Relaxed structures: TiZrCN

One point defect at a time was put into TiZrCN: N-on-C antisite; Ti vacancy. The perfect cell has 28 atoms. Its lattice was held, and the atoms relaxed.

A neutral N-on-C antisite in TiZrCN (R3m), 28-atom cell, relaxed in r2SCAN (VASP):
{"group": "R3", "cell": {"a": 8.385, "c": 15.501}, "sites": [["C", "9b", 0.0483, 0.2394, 0.4113], ["C", "9b", 0.1427, 0.7153, 0.7445], ["N", "3a", 0, 0, 0.2546], ["N", "3a", 0, 0, 0.7451], ["N", "9b", 0.0463, 0.2378, 0.9211], ["N", "9b", 0.1417, 0.7128, 0.2546], ["Ti", "3a", 0, 0, 0.0018], ["Ti", "9b", 0.0477, 0.2415, 0.6678], ["Ti", "9b", 0.1421, 0.7138, 0.0014], ["Zr", "3a", 0, 0, 0.4994], ["Zr", "9b", 0.0482, 0.2382, 0.1662], ["Zr", "9b", 0.142, 0.7136, 0.4995]]}

A neutral N-on-C antisite in TiZrCN (R3m), 28-atom cell, relaxed in PBEsol (Quantum ESPRESSO):
{"group": "R3", "cell": {"a": 8.315, "c": 15.358}, "sites": [["C", "9b", 0.0482, 0.2392, 0.4111], ["C", "9b", 0.1427, 0.7152, 0.7443], ["N", "3a", 0, 0, 0.255], ["N", "3a", 0, 0, 0.7447], ["N", "9b", 0.0465, 0.2379, 0.9216], ["N", "9b", 0.1418, 0.7129, 0.2549], ["Ti", "3a", 0, 0, 0.0013], ["Ti", "9b", 0.0476, 0.2406, 0.6675], ["Ti", "9b", 0.1422, 0.7141, 0.0009], ["Zr", "3a", 0, 0, 0.4997], ["Zr", "9b", 0.0482, 0.2382, 0.1665], ["Zr", "9b", 0.1424, 0.7136, 0.4997]]}

A neutral Ti vacancy in TiZrCN (R3m), 28-atom cell, relaxed in r2SCAN (VASP):
{"group": "R3", "cell": {"a": 8.385, "c": 15.501}, "sites": [["C", "3a", 0, 0, 0.0322], ["C", "9b", 0.0448, 0.2376, 0.6968], ["C", "9b", 0.1308, 0.7188, 0.0321], ["N", "3a", 0, 0, 0.5364], ["N", "9b", 0.0522, 0.256, 0.2023], ["N", "9b", 0.1398, 0.7111, 0.5409], ["Ti", "9b", 0.0497, 0.2416, 0.9549], ["Ti", "9b", 0.1365, 0.7143, 0.2867], ["Zr", "3a", 0, 0, 0.7851], ["Zr", "9b", 0.0493, 0.2347, 0.4481], ["Zr", "9b", 0.1491, 0.7167, 0.7915]]}

A neutral Ti vacancy in TiZrCN (R3m), 28-atom cell, relaxed in PBEsol (Quantum ESPRESSO):
{"group": "R3", "cell": {"a": 8.315, "c": 15.358}, "sites": [["C", "3a", 0, 0, 0.0319], ["C", "9b", 0.0454, 0.2378, 0.6967], ["C", "9b", 0.132, 0.7185, 0.0316], ["N", "3a", 0, 0, 0.5374], ["N", "9b", 0.0516, 0.2547, 0.2031], ["N", "9b", 0.1404, 0.7118, 0.5411], ["Ti", "9b", 0.0491, 0.2409, 0.9542], ["Ti", "9b", 0.1379, 0.7144, 0.2863], ["Zr", "3a", 0, 0, 0.7855], ["Zr", "9b", 0.0497, 0.2351, 0.4485], ["Zr", "9b", 0.1488, 0.7166, 0.7913]]}
